Relaxed structures from a DFT study of GaAs (F-43m) with Mg on 6.25% of the Ga sites (1.4×10²¹ cm⁻³); periodic array of neutral dopants, at the undoped r2SCAN lattice

They can include metastable forms, forms that only their symmetry keeps from distorting, and reference structures, such as a clean host or a free molecule. Many lattices were held, and may come from another functional.

A doped cell (Ga15MgAs16), relaxed in r2SCAN on the undoped crystal's lattice:
{"group": "I-43m", "cell": {"a": 11.336}, "sites": [["As", "8c", 0.1292, 0.1292, 0.1292], ["As", "24g", 0.1236, 0.1236, 0.626], ["Ga", "6b", 0, 0, 0.5], ["Ga", "24g", 0.0027, 0.2511, 0.2511], ["Mg", "2a", 0, 0, 0]]}
